Relaxed structures: CaYPd4In2

In CaYPd4In2, one Ca atom in 4 was replaced by Sc, Ba or W. All runs used one cell of 32 atoms, in which the atoms and the lattice relaxed.

CaYPd4In2 (P-6m2), relaxed in PBEsol:
{"group": "P-6m2", "cell": {"a": 4.553, "c": 8.874}, "sites": [["Ca", "1a", 0, 0, 0], ["In", "2i", "2/3", "1/3", 0.2502], ["Pd", "2g", 0, 0, 0.3379], ["Pd", "2h", "1/3", "2/3", 0.1729], ["Y", "1d", "1/3", "2/3", 0.5]]}

CaYPd4In2 (P-6m2), relaxed in r2SCAN+rVV10:
{"group": "P-6m2", "cell": {"a": 4.562, "c": 8.932}, "sites": [["Ca", "1a", 0, 0, 0], ["In", "2i", "2/3", "1/3", 0.2496], ["Pd", "2g", 0, 0, 0.3378], ["Pd", "2h", "1/3", "2/3", 0.1723], ["Y", "1d", "1/3", "2/3", 0.5]]}

CaYPd4In2 (P-6m2), relaxed in HSE06:
{"group": "P-6m2", "cell": {"a": 4.602, "c": 9.032}, "sites": [["Ca", "1a", 0, 0, 0], ["In", "2i", "2/3", "1/3", 0.2526], ["Pd", "2g", 0, 0, 0.3365], ["Pd", "2h", "1/3", "2/3", 0.1783], ["Y", "1d", "1/3", "2/3", 0.5]]}

Sc substituting for Ca in CaYPd4In2 (P-6m2), 1 in 4, relaxed in r2SCAN:
{"group": "P-6m2", "cell": {"a": 9.142, "c": 8.895}, "sites": [["Ca", "3j", 0.5002, 0.0004, 0], ["In", "2h", "1/3", "2/3", 0.2483], ["In", "6n", 0.3332, 0.1666, 0.2464], ["Pd", "2g", 0, 0, 0.331], ["Pd", "2i", "2/3", "1/3", 0.1737], ["Pd", "6n", 0.0012, 0.5006, 0.3369], ["Pd", "6n", 0.1629, 0.3258, 0.1645], ["Sc", "1a", 0, 0, 0], ["Y", "1f", "2/3", "1/3", 0.5], ["Y", "3k", 0.1658, 0.3315, 0.5]]}

Sc substituting for Ca in CaYPd4In2 (P-6m2), 1 in 4, relaxed in PBEsol:
{"group": "P-6m2", "cell": {"a": 9.087, "c": 8.774}, "sites": [["Ca", "3j", 0.0004, 0.5002, 0], ["In", "2i", "2/3", "1/3", 0.2478], ["In", "6n", 0.1667, 0.3334, 0.2468], ["Pd", "2g", 0, 0, 0.3311], ["Pd", "2h", "1/3", "2/3", 0.1723], ["Pd", "6n", 0.3261, 0.1631, 0.1646], ["Pd", "6n", 0.5005, 0.001, 0.337], ["Sc", "1a", 0, 0, 0], ["Y", "1d", "1/3", "2/3", 0.5], ["Y", "3k", 0.3317, 0.1659, 0.5]]}

Sc substituting for Ca in CaYPd4In2 (P-6m2), 1 in 4, relaxed in HSE06:
{"group": "P-6m2", "cell": {"a": 9.181, "c": 8.905}, "sites": [["Ca", "3j", 0.0003, 0.5001, 0], ["In", "2h", "1/3", "2/3", 0.2515], ["In", "6n", 0.333, 0.1665, 0.2466], ["Pd", "2g", 0, 0, 0.3285], ["Pd", "2i", "2/3", "1/3", 0.1772], ["Pd", "6n", 0.0009, 0.5005, 0.3357], ["Pd", "6n", 0.1631, 0.3262, 0.1672], ["Sc", "1a", 0, 0, 0], ["Y", "1f", "2/3", "1/3", 0.5], ["Y", "3k", 0.1653, 0.3306, 0.5]]}

Ba substituting for Ca in CaYPd4In2 (P-6m2), 1 in 4, relaxed in r2SCAN:
{"group": "P-6m2", "cell": {"a": 9.186, "c": 9.216}, "sites": [["Ba", "1a", 0, 0, 0], ["Ca", "3j", 0.5007, 0.0013, 0], ["In", "2h", "1/3", "2/3", 0.2508], ["In", "6n", 0.3361, 0.1681, 0.2609], ["Pd", "2g", 0, 0, 0.3454], ["Pd", "2i", "2/3", "1/3", 0.1766], ["Pd", "6n", 0.1682, 0.3363, 0.1874], ["Pd", "6n", 0.5, 0.0001, 0.3394], ["Y", "1f", "2/3", "1/3", 0.5], ["Y", "3k", 0.1686, 0.3372, 0.5]]}

Ba substituting for Ca in CaYPd4In2 (P-6m2), 1 in 4, relaxed in PBEsol:
{"group": "P-6m2", "cell": {"a": 9.129, "c": 9.043}, "sites": [["Ba", "1a", 0, 0, 0], ["Ca", "3j", 0.5009, 0.0019, 0], ["In", "2h", "1/3", "2/3", 0.2508], ["In", "6n", 0.3355, 0.1677, 0.2603], ["Pd", "2g", 0, 0, 0.3444], ["Pd", "2i", "2/3", "1/3", 0.1757], ["Pd", "6n", 0.0002, 0.5001, 0.339], ["Pd", "6n", 0.1681, 0.3362, 0.183], ["Y", "1f", "2/3", "1/3", 0.5], ["Y", "3k", 0.1685, 0.3371, 0.5]]}

Ba substituting for Ca in CaYPd4In2 (P-6m2), 1 in 4, relaxed in HSE06:
{"group": "P-6m2", "cell": {"a": 9.227, "c": 9.237}, "sites": [["Ba", "1a", 0, 0, 0], ["Ca", "3j", 0.5013, 0.0025, 0], ["In", "2h", "1/3", "2/3", 0.2515], ["In", "6n", 0.3353, 0.1676, 0.2636], ["Pd", "2g", 0, 0, 0.3438], ["Pd", "2i", "2/3", "1/3", 0.1824], ["Pd", "6n", 0.0002, 0.5001, 0.3379], ["Pd", "6n", 0.1679, 0.3358, 0.19], ["Y", "1f", "2/3", "1/3", 0.5], ["Y", "3k", 0.169, 0.338, 0.5]]}

W substituting for Ca in CaYPd4In2 (P-6m2), 1 in 4, relaxed in r2SCAN:
{"group": "P-6m2", "cell": {"a": 9.126, "c": 8.801}, "sites": [["Ca", "3j", 0.0019, 0.5009, 0], ["In", "2h", "1/3", "2/3", 0.2487], ["In", "6n", 0.3351, 0.1675, 0.2462], ["Pd", "2g", 0, 0, 0.3265], ["Pd", "2i", "2/3", "1/3", 0.1726], ["Pd", "6n", 0.0032, 0.5016, 0.3361], ["Pd", "6n", 0.1557, 0.3113, 0.1564], ["W", "1a", 0, 0, 0], ["Y", "1f", "2/3", "1/3", 0.5], ["Y", "3k", 0.1642, 0.3285, 0.5]]}

W substituting for Ca in CaYPd4In2 (P-6m2), 1 in 4, relaxed in PBEsol:
{"group": "P-6m2", "cell": {"a": 9.071, "c": 8.691}, "sites": [["Ca", "3j", 0.5002, 0.0004, 0], ["In", "2i", "2/3", "1/3", 0.2455], ["In", "6n", 0.1676, 0.3351, 0.2474], ["Pd", "2g", 0, 0, 0.3269], ["Pd", "2h", "1/3", "2/3", 0.1719], ["Pd", "6n", 0.3124, 0.1562, 0.1572], ["Pd", "6n", 0.5017, 0.0034, 0.3363], ["W", "1a", 0, 0, 0], ["Y", "1d", "1/3", "2/3", 0.5], ["Y", "3k", 0.3297, 0.1649, 0.5]]}

W substituting for Ca in CaYPd4In2 (P-6m2), 1 in 4, relaxed in r2SCAN+rVV10:
{"group": "P-6m2", "cell": {"a": 9.089, "c": 8.747}, "sites": [["Ca", "3j", 0.0016, 0.5008, 0], ["In", "2h", "1/3", "2/3", 0.247], ["In", "6n", 0.335, 0.1675, 0.246], ["Pd", "2g", 0, 0, 0.3268], ["Pd", "2i", "2/3", "1/3", 0.1713], ["Pd", "6n", 0.0032, 0.5016, 0.336], ["Pd", "6n", 0.1563, 0.3126, 0.1567], ["W", "1a", 0, 0, 0], ["Y", "1f", "2/3", "1/3", 0.5], ["Y", "3k", 0.1645, 0.3289, 0.5]]}

W substituting for Ca in CaYPd4In2 (P-6m2), 1 in 4, relaxed in HSE06:
{"group": "P-6m2", "cell": {"a": 9.165, "c": 8.78}, "sites": [["Ca", "3j", 0.0039, 0.5019, 0], ["In", "2h", "1/3", "2/3", 0.2542], ["In", "6n", 0.3344, 0.1672, 0.2434], ["Pd", "2g", 0, 0, 0.3245], ["Pd", "2i", "2/3", "1/3", 0.1758], ["Pd", "6n", 0.0027, 0.5013, 0.3347], ["Pd", "6n", 0.156, 0.3119, 0.158], ["W", "1a", 0, 0, 0], ["Y", "1f", "2/3", "1/3", 0.5], ["Y", "3k", 0.1629, 0.3258, 0.5]]}
